Relaxed structures: CuScF4

In CuScF4 at 1 GPa, every Cu atom was replaced by Li, Na or Au. Each began in the structure of CuScF4, and the atoms and the lattice relaxed at 1 GPa within its symmetry.

CuScF4 (Cmmm), at 1 GPa, relaxed in PBEsol (VASP) (doubtful):
{"group": "Cmmm", "cell": {"a": 6.686, "b": 7.22, "c": 3.236}, "sites": [["Cu", "2a", 0, 0, 0], ["F", "4h", 0.2031, 0, 0.5], ["F", "4i", 0, 0.3228, 0], ["Sc", "2c", 0, 0.5, 0.5]]}

LiScF4 (Cmmm), at 1 GPa, relaxed in PBEsol (VASP):
{"group": "Cmmm", "cell": {"a": 6.534, "b": 6.566, "c": 3.196}, "sites": [["F", "4h", 0.1995, 0, 0.5], ["F", "4i", 0, 0.3041, 0], ["Li", "2a", 0, 0, 0], ["Sc", "2c", 0, 0.5, 0.5]]}

NaScF4 (Cmmm), at 1 GPa, relaxed in PBEsol (VASP):
{"group": "Cmmm", "cell": {"a": 6.964, "b": 7.167, "c": 3.259}, "sites": [["F", "4h", 0.2192, 0, 0.5], ["F", "4i", 0, 0.3219, 0], ["Na", "2a", 0, 0, 0], ["Sc", "2c", 0, 0.5, 0.5]]}

AuScF4 (Cmmm), at 1 GPa, relaxed in PBEsol (VASP):
{"group": "Cmmm", "cell": {"a": 7.602, "b": 7.949, "c": 3.147}, "sites": [["Au", "2a", 0, 0, 0], ["F", "4h", 0.2401, 0, 0.5], ["F", "4i", 0, 0.3369, 0], ["Sc", "2c", 0, 0.5, 0.5]]}
